Relaxed structures: Cu2MgSiS4

In Cu2MgSiS4, every Si atom was replaced by Sn or Hf. Each began in the structure of Cu2MgSiS4, and the atoms and the lattice relaxed within its symmetry.

Cu2MgSnS4 (P-3m1), unstable to distortion according to a learned potential, relaxed in PBE:
{"group": "P-3m1", "cell": {"a": 3.923, "c": 14.001}, "sites": [["Cu", "2d", "1/3", "2/3", 0.2445], ["Mg", "1a", 0, 0, 0], ["S", "2d", "1/3", "2/3", 0.0939], ["S", "2d", "1/3", "2/3", 0.3961], ["Sn", "1b", 0, 0, 0.5]]}
